La2PdNiSi4 (Amm2)

The starting structure is that of Mg2LaNi (Cmcm), with half of the Ni replaced by Pd and Mg replaced by Si in one ordered arrangement.

How was it computed?
PBEsol: plane-wave DFT (VASP), gave the structure
PET-OMat-S: machine-learned potential, relaxed for itself

Computing times, on virtual CPUs of a shared server
Method | k-points | One run
PBEsol (VASP) | 6×10×10 | not given
TPSS (Quantum ESPRESSO) | 6×10×10 | 21 min on 16 CPUs
PET-OMat-S | n/a | under 1 s on 1 CPU
One run is the wall time to compute the 8-atom cell from scratch, at fixed geometry with those k-points, plus any analysis of its bands, orbitals and charges, which differs between methods.

A machine-learned potential finds that this structure, once disturbed, distorts and gains at least 91 meV per atom. The density of states is a broadened average over interpolated bands, and can be 20% or more from the value at the Fermi level itself. The properties listed below are for a state with no moment on Ni.

What does the calculation predict?
Formation energy (eV/atom): PBEsol gives −0.757, PET-OMat-S gives −0.692
Volume per atom (Å³): PBEsol gives 18.52, PET-OMat-S gives 19.14
Density of states at E_F (states/eV per atom): PBEsol gives 0.43

It has no band gap in PBEsol.

What is known of its stability?
At 0 K, PET-OMat-S finds it unstable against strain.

Where are the atoms?
The crystal is orthorhombic (Amm2). Its primitive cell in extended XYZ format, in Å:
8
Lattice="6.4902 0 0 0 1.9763 5.7746 0 -1.9763 5.7746" pbc="T T T"
Si 4.464 0 1.918
Si 5.136 0 9.597
Si 2.026 0 1.918
Si 1.354 0 9.597
Ni 3.245 0 8.181
Pd 0 0 3.382
La 0 0 6.524
La 3.245 0 5.079